Relaxed structures: SrMg11Pt

One point defect at a time was put into SrMg11Pt: Sr-on-Mg antisite (next to 8 Mg and 2 Pt); Pt-on-Mg antisite (next to 8 Mg and 2 Pt). The perfect cell has 26 atoms. Its lattice was held, and the atoms relaxed.

SrMg11Pt (P-1), relaxed in r2SCAN:
{"group": "P-1", "cell": {"a": 5.745, "b": 7.726, "c": 7.759, "alpha": 82.55, "beta": 68.27, "gamma": 69.5}, "sites": [["Mg", "1b", 0, 0, 0.5], ["Mg", "1c", 0, 0.5, 0], ["Mg", "1f", 0.5, 0, 0.5], ["Mg", "2i", 0.0245, 0.6365, 0.3375], ["Mg", "2i", 0.2985, 0.2278, 0.209], ["Mg", "2i", 0.3625, 0.6366, 0.6623], ["Mg", "2i", 0.4925, 0.7721, 0.209], ["Pt", "1e", 0.5, 0.5, 0], ["Sr", "1a", 0, 0, 0]]}

SrMg11Pt (P-1), relaxed in PBEsol:
{"group": "P-1", "cell": {"a": 5.738, "b": 7.685, "c": 7.727, "alpha": 82.49, "beta": 68.2, "gamma": 69.39}, "sites": [["Mg", "1b", 0, 0, 0.5], ["Mg", "1c", 0, 0.5, 0], ["Mg", "1f", 0.5, 0, 0.5], ["Mg", "2i", 0.0267, 0.637, 0.3359], ["Mg", "2i", 0.2997, 0.226, 0.208], ["Mg", "2i", 0.3619, 0.6369, 0.6643], ["Mg", "2i", 0.4925, 0.774, 0.208], ["Pt", "1e", 0.5, 0.5, 0], ["Sr", "1a", 0, 0, 0]]}

A neutral Sr-on-Mg antisite (next to 8 Mg and 2 Pt) in SrMg11Pt (P-1), 26-atom cell, relaxed in r2SCAN:
26
Lattice="2.8723 -7.2082 -0.0029 3.0466 0 7.2341 -8.4428 0 7.2457" pbc="T T T"
Mg 0.283 -2.602 2.593
Sr -1.349 0 3.62
Mg -0.109 -4.607 4.644
Mg -2.928 -2.637 4.638
Mg -2.641 -5.749 5.6
Mg -5.488 -1.509 5.57
Mg 3.232 -5.627 5.652
Mg 0.339 -1.517 5.702
Mg -6.981 -3.56 7.244
Mg -4.134 -3.604 7.241
Mg -1.288 -3.648 7.239
Mg 1.61 -3.604 7.236
Sr 0.146 -7.204 7.286
Mg 2.882 -5.691 8.769
Mg -0.011 -1.581 8.819
Mg -2.781 -5.699 8.913
Mg -5.628 -1.459 8.883
Mg 0.27 -4.775 9.841
Mg -5.341 -4.571 9.844
Mg -2.632 -2.471 9.862
Pt -1.346 -0.009 10.718
Mg -4.047 0 10.86
Pt -3.876 -7.199 10.999
Mg -2.59 -4.737 11.855
Mg -5.492 -2.434 11.876
Sr -5.368 -0.004 14.431

A neutral Sr-on-Mg antisite (next to 8 Mg and 2 Pt) in SrMg11Pt (P-1), 26-atom cell, relaxed in PBEsol:
26
Lattice="2.869 -7.1747 -0.0034 3.0417 0 7.19 -8.4341 0 7.2036" pbc="T T T"
Mg 0.303 -2.553 2.594
Sr -1.348 0 3.598
Mg -0.13 -4.622 4.599
Mg -2.943 -2.59 4.599
Mg -2.654 -5.725 5.586
Mg 3.223 -5.619 5.625
Mg -5.495 -1.494 5.559
Mg 0.336 -1.503 5.667
Sr 0.145 -7.168 7.232
Mg -6.974 -3.553 7.209
Mg -4.131 -3.587 7.198
Mg -1.287 -3.622 7.188
Mg 1.607 -3.587 7.192
Mg 2.879 -5.672 8.717
Mg -2.767 -5.681 8.838
Mg -0.008 -1.556 8.759
Mg -5.607 -1.45 8.811
Mg 0.261 -4.762 9.778
Mg -5.318 -4.584 9.798
Mg -2.627 -2.446 9.8
Pt -1.327 -0.004 10.682
Mg -4.044 0 10.795
Pt -3.892 -7.171 10.905
Mg -2.592 -4.729 11.787
Mg -5.48 -2.412 11.809
Sr -5.365 -0.007 14.355

A neutral Pt-on-Mg antisite (next to 8 Mg and 2 Pt) in SrMg11Pt (P-1), 26-atom cell, relaxed in r2SCAN:
26
Lattice="2.8723 -7.2082 -0.0029 3.0466 0 7.2341 -8.4428 0 7.2457" pbc="T T T"
Mg 2.923 -5.045 2.654
Mg 0.024 -2.236 2.675
Pt -1.349 0 3.62
Mg 0.151 -4.972 4.562
Mg 2.893 -2.495 4.565
Mg -2.749 -2.163 4.583
Mg 2.999 -5.786 5.513
Mg 0.146 -1.451 5.504
Mg -2.625 -5.673 5.602
Mg -5.515 -1.514 5.61
Mg -4.134 -3.604 7.241
Mg -1.235 -3.574 7.242
Mg 1.61 -3.604 7.236
Mg 4.456 -3.635 7.229
Sr 3.012 -0.012 7.169
Sr 0.209 -7.197 7.302
Mg -2.753 -5.694 8.872
Mg -5.643 -1.535 8.881
Mg 3.075 -5.757 8.967
Mg 0.221 -1.422 8.958
Mg 0.328 -4.713 9.906
Mg -2.494 -2.428 9.881
Pt 1.561 -7.175 10.832
Pt -6.783 -0.033 10.885
Mg -4.047 0 10.86
Mg -2.728 -4.78 11.836

A neutral Pt-on-Mg antisite (next to 8 Mg and 2 Pt) in SrMg11Pt (P-1), 26-atom cell, relaxed in PBEsol:
26
Lattice="2.869 -7.1747 -0.0034 3.0417 0 7.19 -8.4341 0 7.2036" pbc="T T T"
Mg 2.919 -5.03 2.625
Mg 0.027 -2.213 2.649
Pt -1.348 0 3.598
Mg 0.146 -4.962 4.545
Mg 2.879 -2.473 4.538
Mg -2.747 -2.145 4.568
Mg 2.99 -5.758 5.491
Mg 0.139 -1.442 5.487
Mg -2.621 -5.658 5.582
Mg -5.507 -1.5 5.587
Sr 3.002 -0.01 7.117
Mg -4.131 -3.587 7.198
Mg -1.235 -3.561 7.199
Mg 1.607 -3.587 7.192
Mg 4.449 -3.614 7.184
Sr 0.212 -7.164 7.266
Mg -2.754 -5.675 8.81
Mg -5.64 -1.516 8.815
Mg 3.076 -5.733 8.897
Mg 0.224 -1.417 8.892
Mg 0.335 -4.701 9.845
Mg -2.488 -2.409 9.818
Pt 1.568 -7.144 10.762
Pt -6.787 -0.031 10.825
Mg -4.044 0 10.795
Mg -2.732 -4.766 11.769
